Relaxed structures: CdZnIn4O8

In CdZnIn4O8, every Cd atom was replaced by Mg or Hg. Each began in the structure of CdZnIn4O8, and the atoms and the lattice relaxed within its symmetry.

MgZnIn4O8 (F-43m), held on the lattice of CdZnIn4O8, relaxed in PBE (VASP):
{"group": "F-43m", "cell": {"a": 9.201}, "sites": [["In", "16e", 0.1255, 0.1255, 0.8745], ["Mg", "4b", 0, 0, 0.5], ["O", "16e", 0.118, 0.118, 0.118], ["O", "16e", 0.1318, 0.1318, 0.6318], ["Zn", "4c", 0.25, 0.25, 0.25]]}
